Computed properties of Sn2TeSSe2 (Cm)

Sn2TeSSe2 was built from SnSSe (C2/m; itself made from SnS2 by substitution) by making a 1 + 1 superlattice of S and Te (100) planes ({0001} on the underlying hexagonal axes).

Structure relaxed by PBE+D3(BJ) in the program VASP. Also run on that structure: LDA (GPAW).

Computing times, on virtual CPUs of a shared server
Method | k-points | One run
PBE+D3(BJ) (VASP) | 10×7×10 | not given
LDA (GPAW) | 10×7×10 | 7.4 min on 4 CPUs
One run is the wall time to compute the 6-atom cell from scratch, at fixed geometry with those k-points, plus any analysis of its bands, orbitals and charges, which differs between methods.

The density of states is a broadened average over interpolated bands, and can be 20% or more from the value at the Fermi level itself. The formation energy's elemental references include the S8 molecule.

The crystal is monoclinic (Cm). Its primitive cell in extended XYZ format, in Å:
6
Lattice="0 -3.8668 0 -6.6913 0 -0.0975 -3.399 1.9334 -6.1525" pbc="T T T"
Te -2.3 0 -1.303
S -7.818 -1.933 -4.656
Se -4.465 0 -4.795
Se -5.597 -1.933 -1.618
Sn -3.372 -1.933 -3.184
Sn -6.719 0 -3.193

Method | Formation energy (eV/atom) | Volume per atom (Å³) | Density of states within 0.4 eV of E_F (states/eV per atom)
PBE+D3(BJ) | −0.307 | 26.32 | 0.23
LDA | n/a | n/a | 0.27

It has no band gap in PBE+D3(BJ), and the states at the Fermi level are mainly Te p and Se p.